Crystal record: TiPtS3Se (P3m1)

The starting structure is that of PtS2 (P-3m1), with 1/4 of the S replaced by Se and 1/2 of the Pt replaced by Ti in one ordered arrangement.

The geometry is from r2SCAN+D3(BJ) (our DFT code, 500 eV cutoff) under symmetry constraints. Single-point runs followed with the hybrid HSE06+D3(BJ) (VASP) and the hybrid HISS+SOC (our DFT code). Values from rVV10 (our DFT code) follow a separate relaxation.

Computing times, on virtual CPUs of a shared AMD EPYC server
Method | k-points | One run
r2SCAN+D3(BJ) (our DFT code) | 12×12×3 | 55 s on 1 CPU
r2SCAN+D3(BJ) (VASP) | 12×12×3 | not given
rVV10 (our DFT code) | 12×12×3 | 51 s on 1 CPU
MS0 (VASP) | 12×12×3 | not given
SCAN (VASP) | 12×12×3 | not given
HISS+SOC (our DFT code) | 7×7×2 | 3 min on 4 CPUs
HSE06+D3(BJ) (VASP) | 7×7×2 | not given
One run is the wall time to compute the 6-atom cell from scratch, at fixed geometry with those k-points, plus any analysis of its bands, orbitals and charges, which differs between methods.

The formation energy's elemental references include the S8 molecule. HISS is a doubly range-separated hybrid on PBE, with exact exchange only at middle range. The density of states is a broadened average over interpolated bands, and can be 20% or more from the value at the Fermi level itself.

Property | Method and value
Band gap (eV) | r2SCAN+D3(BJ) gives 0.14, HSE06+D3(BJ) gives 0.56, rVV10 gives 0.00, HISS+SOC gives 0.76
Formation energy (eV/atom) | r2SCAN+D3(BJ) gives −1.008, rVV10 gives −0.893
Volume per atom (Å³) | r2SCAN+D3(BJ) gives 19.87, rVV10 gives 20.42
Bulk modulus (GPa) | rVV10 gives 45
Density of states at E_F (states/eV per atom) | rVV10 gives 0.28
Shear modulus (GPa) | rVV10 gives 26
Highest phonon at Γ (cm⁻¹) | r2SCAN+D3(BJ) gives 362, rVV10 gives 327

LDA in the program VASP disagrees on the volume per atom, giving 18.27 Å³. The tight-binding model GFN1-xTB has no result, as it relaxes the parent to another structure.

At 0 K, r2SCAN+D3(BJ) finds no imaginary vibration at the zone centre.

The crystal is trigonal (P3m1). Its primitive cell in fractional coordinates:
a, b, c = 3.523, 3.523, 11.095 Å; α, β, γ = 90°, 90°, 120°
S 0.6667 0.3333 0.3783
S 0.3333 0.6667 0.1263
S 0.6667 0.3333 0.8816
Ti 0 0 0.0047
Se 0.3333 0.6667 0.6175
Pt 0 0 0.4916